Sr2Ni2SiGe5 (Amm2)

Sr2Ni2SiGe5 was built from SrNiSi3 (I4mm) by replacing 83.3% of the Si by Ge in an ordered pattern.

Structure relaxed by r2SCAN in a DFT program. Relaxed separately: the hybrid HSE12s, PBEsol and the machine-learned potential MACE-MPA-0.

Computing times, on virtual CPUs of a shared Intel Xeon server
Method | k-points | One run
r2SCAN | 7×7×6 | 4.3 min on 2 CPUs
PBEsol | 7×7×6 | 4.9 min on 1 CPU
HSE12s | 7×7×6 | 3.2 min on 16 CPUs
MACE-MPA-0 | n/a | 1 s on 1 CPU
One run is the wall time to compute the 10-atom cell from scratch, at fixed geometry with those k-points, plus any analysis of its bands, orbitals and charges, which differs between methods.

The properties listed below are for a state with no moment on Ni. HSE12s tends to make a metal's bands too wide and its moments too large, so a GGA is often nearer to measurement. HSE12s is a refit of the screened hybrid HSE06, with more exact exchange of half the range. The density of states is a broadened average over interpolated bands, and can be 20% or more from the value at the Fermi level itself.

The crystal is orthorhombic, Amm2 (No. 38), with a = 6.148 Å, b = 6.151 Å, c = 9.870 Å. Its sites are Ge 2a (0, 0, 0.410), 8f (0.255, 0.254, 0.249); Si 2b (1/2, 0, 0.909); Ni 2b (1/2, 0, 0.141), 2a (0, 0, 0.649); Sr 2a (0, 0, 0), 2b (1/2, 0, 0.496).

At 0 K, r2SCAN finds no imaginary vibration at the zone centre. Its r2SCAN energy of mixing from SrNiSi3 and SrNiGe3 in the I4mm structure is +7 meV/atom.

Property | r2SCAN | HSE12s | PBEsol | MACE-MPA-0
Formation energy (eV/atom) | −0.454 | n/a | −0.524 | −0.466
Volume per atom (Å³) | 18.66 | 18.50 | 18.26 | 19.27
Bulk modulus (GPa) | n/a | n/a | 88 | 75
Density of states within 0.4 eV of E_F (states/eV per atom) | 0.33 | 0.27 | 0.33 | n/a
Shear modulus (GPa) | n/a | n/a | 48 | 39
Debye temperature from elasticity (K) | n/a | n/a | 350 | 317

It has no band gap in r2SCAN, and the states at the Fermi level are mainly Ge p and Ni d. It has none in HSE12s either.